Relaxed structures: NaNO3

In NaNO3, a fraction x of the Na atoms was replaced by Li. Every composition used one cell of 10 atoms with 2 of these sites, and the atoms and the lattice relaxed.

NaNO3 (R-3c), relaxed in PBEsol (VASP):
{"group": "R-3c", "cell": {"a": 5.113, "c": 16.441}, "sites": [["N", "6a", 0, 0, 0.25], ["Na", "6b", 0, 0, 0], ["O", "18e", 0, 0.2466, 0.75]]}

NaLiN2O6 (R-3), relaxed in PBEsol (VASP):
{"group": "R-3", "cell": {"a": 4.878, "c": 15.727}, "sites": [["Li", "3b", 0, 0, 0.5], ["N", "6c", 0, 0, 0.2435], ["Na", "3a", 0, 0, 0], ["O", "18f", 0.0312, 0.7585, 0.244]]}

NaLiN2O6 (R-3), relaxed in PBE (GPAW):
{"group": "R-3", "cell": {"a": 4.946, "c": 16.353}, "sites": [["Li", "3b", 0, 0, 0.5], ["N", "6c", 0, 0, 0.2438], ["Na", "3a", 0, 0, 0], ["O", "18f", 0.0297, 0.2688, 0.2442]]}

LiNO3 (R-3c), relaxed in PBE (GPAW):
{"group": "R-3c", "cell": {"a": 4.768, "c": 15.483}, "sites": [["Li", "6b", 0, 0, 0], ["N", "6a", 0, 0, 0.25], ["O", "18e", 0, 0.2646, 0.25]]}
